Relaxed structures: Ti3MoCo2

Films of Ti3MoCo2 with (110) faces were cut to different thicknesses. Each has the bulk's composition, and bare surfaces. Indices refer to the conventional cell of the ordered crystal (Fmm2). On the tetragonal axes of the simpler crystal in which Ti and Mo aren't told apart, (110) is of the type {112}. The in-plane lattice was held at the bulk's, and all atoms relaxed.

The (110) surface of Ti3MoCo2 (Fmm2), 4.3 Å film, relaxed in PBE (VASP):
12
Lattice="4.9581 0 0 0 8.1089 0 0 0 16.5262" pbc="T T F"
Ti 1.383 0.698 6.861
Ti 1.227 5.094 6.863
Co 4.688 7.026 7.11
Ti 3.663 3.538 7.283
Co 3.808 1.105 7.762
Mo 2.38 6.866 8.217
Mo 1.327 2.812 8.309
Co 4.857 5.159 8.764
Ti 0.044 7.592 9.243
Co 3.976 2.971 9.416
Ti 2.479 1.04 9.663
Ti 2.323 4.752 9.665

The (110) surface of Ti3MoCo2 (Fmm2), 6.4 Å film, relaxed in PBE (VASP):
18
Lattice="4.9581 0 0 0 8.1089 0 0 0 18.6714" pbc="T T F"
Ti 2.586 0.042 6.701
Co 3.673 2.013 7.173
Co 3.615 6.133 7.194
Mo 1.228 2.712 7.347
Ti 1.191 5.298 7.296
Ti 0.101 0.011 7.946
Ti 3.645 4.062 8.593
Ti 2.471 1.324 9.336
Co 4.95 2.044 9.336
Co 4.95 6.05 9.336
Mo 2.471 6.8 9.336
Ti 1.297 4.062 10.079
Ti 4.841 0.011 10.726
Mo 3.714 2.712 11.324
Ti 3.751 5.298 11.376
Co 1.269 2.013 11.499
Co 1.328 6.133 11.477
Ti 2.356 0.042 11.97

The (110) surface of Ti3MoCo2 (Fmm2), 8.6 Å film, relaxed in PBE (VASP):
24
Lattice="4.9581 0 0 0 8.1089 0 0 0 20.8167" pbc="T T F"
Ti 2.602 0.059 6.706
Co 3.732 1.992 7.206
Co 3.665 6.165 7.16
Ti 1.22 5.319 7.253
Mo 1.264 2.719 7.384
Ti 0.138 0.003 8.009
Ti 3.662 4.06 8.521
Co 4.955 6.073 9.297
Mo 2.484 6.782 9.295
Ti 2.507 1.307 9.385
Co 4.936 2.017 9.397
Ti 1.271 4.051 9.948
Ti 4.907 8.105 10.869
Ti 3.67 5.361 11.432
Co 1.242 6.071 11.419
Co 1.222 2.019 11.519
Mo 3.693 2.728 11.521
Ti 2.515 0.006 12.295
Ti 1.082 4.057 12.807
Mo 4.914 6.773 13.433
Ti 0 1.264 13.564
Co 2.445 6.047 13.611
Co 2.512 2.11 13.657
Ti 3.575 4.113 14.111
